Relaxed structures: Nb2W2S7Se

One point defect at a time was put into Nb2W2S7Se: Se-on-S antisite (site 5 of 7); Se-on-W antisite (next to 5 S and 1 Se). The perfect cell has 24 atoms. Its lattice was held, and the atoms relaxed.

A neutral Se-on-S antisite (site 5 of 7) in Nb2W2S7Se (P1), 24-atom cell, relaxed in r2SCAN+D3(BJ):
24
Lattice="0.0008 -6.5391 0.0001 1.1883 -3.2696 -5.548 11.4536 1.6333 5.3135" pbc="T T T"
Nb 3.993 -8.174 -3.953
Nb 3.991 -4.904 -3.939
S 2.271 -6.542 -3.357
S 2.271 -3.267 -3.358
S 5.324 -6.538 -2.706
S 5.323 -3.27 -2.706
W 3.416 -6.517 -1.245
W 3.415 -3.292 -1.245
S 1.723 -4.904 -0.635
S 1.764 -1.635 -0.63
S 7.903 -6.541 -0.311
S 7.901 -3.272 -0.312
S 4.704 -4.904 0
Se 4.858 -1.635 0.04
Se 11.077 -6.54 0.377
Se 11.079 -3.271 0.376
Nb 9.186 -4.905 0.957
Nb 9.188 -1.638 0.958
S 7.288 -4.906 2.531
S 7.292 -1.636 2.533
S 10.279 -4.906 3.163
S 10.279 -1.636 3.163
W 8.595 -3.273 3.744
W 8.594 0.001 3.745

A neutral Se-on-S antisite (site 5 of 7) in Nb2W2S7Se (P1), 24-atom cell, relaxed in rVV10:
24
Lattice="0.0012 -6.6261 0.0002 1.2049 -3.3131 -5.6203 11.5418 1.6542 5.3679" pbc="T T T"
Nb 4.03 -8.282 -4.014
Nb 4.027 -4.969 -3.997
S 2.283 -6.63 -3.408
S 2.283 -3.309 -3.408
S 5.379 -6.625 -2.747
S 5.378 -3.313 -2.747
W 3.443 -6.603 -1.263
W 3.442 -3.336 -1.263
S 1.721 -4.97 -0.648
S 1.765 -1.657 -0.643
S 7.96 -6.629 -0.325
S 7.958 -3.316 -0.326
S 4.755 -4.969 -0.001
Se 4.919 -1.656 0.04
Se 11.187 -6.628 0.375
Se 11.188 -3.316 0.374
Nb 9.259 -4.972 0.963
Nb 9.261 -1.66 0.963
S 7.331 -4.973 2.55
S 7.335 -1.659 2.552
S 10.375 -4.972 3.193
S 10.374 -1.659 3.194
W 8.662 -3.318 3.778
W 8.661 0 3.779

A neutral Se-on-W antisite (next to 5 S and 1 Se) in Nb2W2S7Se (P1), 24-atom cell, relaxed in r2SCAN+D3(BJ):
24
Lattice="0.0008 -6.5391 0.0001 1.1883 -3.2696 -5.548 11.4536 1.6333 5.3135" pbc="T T T"
Nb 4.043 -8.171 -3.975
Nb 4.045 -4.907 -3.976
S 2.325 -6.536 -3.368
S 2.327 -3.273 -3.368
S 5.365 -6.539 -2.717
S 5.36 -3.27 -2.717
W 3.457 -6.538 -1.246
W 3.455 -3.271 -1.244
S 1.768 -4.906 -0.651
S 1.768 -1.634 -0.654
S 7.916 -3.271 -0.297
S 7.827 -6.541 -0.16
S 4.749 -4.904 -0.016
S 4.749 -1.636 -0.019
Se 11.038 -3.271 0.403
Se 11.154 -6.541 0.699
Nb 9.163 -4.984 1.05
Nb 9.163 -1.559 1.05
S 7.159 -5.041 2.522
S 7.158 -1.501 2.522
Se 8.561 -3.271 3.11
S 10.282 -4.992 3.256
S 10.282 -1.549 3.256
W 8.6 -0.001 3.728

A neutral Se-on-W antisite (next to 5 S and 1 Se) in Nb2W2S7Se (P1), 24-atom cell, relaxed in rVV10:
24
Lattice="0.0012 -6.6261 0.0002 1.2049 -3.3131 -5.6203 11.5418 1.6542 5.3679" pbc="T T T"
Nb 4.082 -8.28 -4.037
Nb 4.085 -4.971 -4.038
S 2.341 -6.622 -3.42
S 2.342 -3.317 -3.42
S 5.423 -6.625 -2.759
S 5.415 -3.312 -2.759
W 3.487 -6.623 -1.266
W 3.483 -3.314 -1.264
S 1.768 -4.97 -0.665
S 1.77 -1.655 -0.669
S 7.978 -3.317 -0.309
S 7.895 -6.63 -0.171
S 4.801 -4.967 -0.02
S 4.801 -1.657 -0.023
Se 11.152 -3.316 0.412
Se 11.27 -6.629 0.706
Nb 9.238 -5.048 1.057
Nb 9.238 -1.584 1.057
S 7.19 -5.125 2.532
S 7.189 -1.507 2.531
Se 8.587 -3.316 3.139
S 10.382 -5.064 3.292
S 10.381 -1.567 3.292
W 8.677 -0.003 3.774
